Relaxed structures: Zr4SnSe10

In Zr4SnSe10, every Se atom was replaced by S or Te. Each began in the structure of Zr4SnSe10, and the atoms and the lattice relaxed within its symmetry.

Zr4SnSe10 (C2/m), relaxed in r2SCAN+D3(BJ) (VASP):
{"group": "C2/m", "cell": {"a": 33.001, "b": 3.791, "c": 6.193, "beta": 90.75}, "sites": [["Se", "4i", 0.0357, 0.5, 0.2429], ["Se", "4i", 0.0665, 0, 0.7292], ["Se", "4i", 0.1332, 0, 0.2357], ["Se", "4i", 0.1684, 0.5, 0.7351], ["Se", "4i", 0.2331, 0.5, 0.2513], ["Sn", "2a", 0, 0, 0], ["Zr", "4i", 0.1017, 0.5, 0.9709], ["Zr", "4i", 0.2002, 0, 0.9974]]}

Zr4SnSe10 (C2/m), relaxed in rev-vdW-DF2 (VASP):
{"group": "C2/m", "cell": {"a": 32.982, "b": 3.784, "c": 6.137, "beta": 90.87}, "sites": [["Se", "4i", 0.0369, 0.5, 0.2485], ["Se", "4i", 0.0673, 0, 0.7213], ["Se", "4i", 0.1336, 0, 0.2405], ["Se", "4i", 0.169, 0.5, 0.7278], ["Se", "4i", 0.2331, 0.5, 0.2573], ["Sn", "2a", 0, 0, 0], ["Zr", "4i", 0.1024, 0.5, 0.9683], ["Zr", "4i", 0.2004, 0, 0.9965]]}

Zr4SnS10 (C2/m), relaxed in r2SCAN+D3(BJ) (VASP):
{"group": "C2/m", "cell": {"a": 31.884, "b": 3.663, "c": 5.867, "beta": 90.53}, "sites": [["S", "4i", 0.0346, 0.5, 0.2381], ["S", "4i", 0.0661, 0, 0.7366], ["S", "4i", 0.1328, 0, 0.2299], ["S", "4i", 0.168, 0.5, 0.7439], ["S", "4i", 0.2332, 0.5, 0.2448], ["Sn", "2a", 0, 0, 0], ["Zr", "4i", 0.1009, 0.5, 0.9728], ["Zr", "4i", 0.2, 0, 0.9993]]}

Zr4SnS10 (C2/m), relaxed in rev-vdW-DF2 (VASP):
{"group": "C2/m", "cell": {"a": 31.848, "b": 3.656, "c": 5.833, "beta": 90.67}, "sites": [["S", "4i", 0.0357, 0.5, 0.2413], ["S", "4i", 0.0666, 0, 0.7282], ["S", "4i", 0.1329, 0, 0.2307], ["S", "4i", 0.1686, 0.5, 0.7376], ["S", "4i", 0.2332, 0.5, 0.249], ["Sn", "2a", 0, 0, 0], ["Zr", "4i", 0.1015, 0.5, 0.9667], ["Zr", "4i", 0.2001, 0, 0.999]]}

Zr4SnTe10 (C2/m), relaxed in rev-vdW-DF2 (VASP):
{"group": "C2/m", "cell": {"a": 35.2, "b": 3.95, "c": 6.607, "beta": 90.27}, "sites": [["Sn", "2a", 0, 0, 0], ["Te", "4i", 0.0395, 0.5, 0.7324], ["Te", "4i", 0.072, 0, 0.2707], ["Te", "4i", 0.1366, 0, 0.7276], ["Te", "4i", 0.1703, 0.5, 0.2752], ["Te", "4i", 0.2332, 0.5, 0.7292], ["Zr", "4i", 0.1041, 0.5, 0.0049], ["Zr", "4i", 0.201, 0, 0.0012]]}

Zr4SnS10 (C2/m), held on the lattice of Zr4SnSe10, relaxed in r2SCAN+D3(BJ) (VASP):
{"group": "C2/m", "cell": {"a": 33.0, "b": 3.791, "c": 6.193, "beta": 90.75}, "sites": [["S", "4i", 0.0347, 0.5, 0.2186], ["S", "4i", 0.0665, 0, 0.7616], ["S", "4i", 0.1334, 0, 0.2118], ["S", "4i", 0.1679, 0.5, 0.7666], ["S", "4i", 0.2335, 0.5, 0.224], ["Sn", "2a", 0, 0, 0], ["Zr", "4i", 0.1015, 0.5, 0.9747], ["Zr", "4i", 0.2, 0, 0.002]]}

Zr4SnS10 (C2/m), held on the lattice of Zr4SnSe10, relaxed in rev-vdW-DF2 (VASP):
{"group": "C2/m", "cell": {"a": 32.981, "b": 3.784, "c": 6.137, "beta": 90.87}, "sites": [["S", "4i", 0.0359, 0.5, 0.2214], ["S", "4i", 0.0672, 0, 0.7521], ["S", "4i", 0.1335, 0, 0.2119], ["S", "4i", 0.1687, 0.5, 0.7596], ["S", "4i", 0.2335, 0.5, 0.2286], ["Sn", "2a", 0, 0, 0], ["Zr", "4i", 0.1023, 0.5, 0.9664], ["Zr", "4i", 0.2002, 0, 0.0025]]}
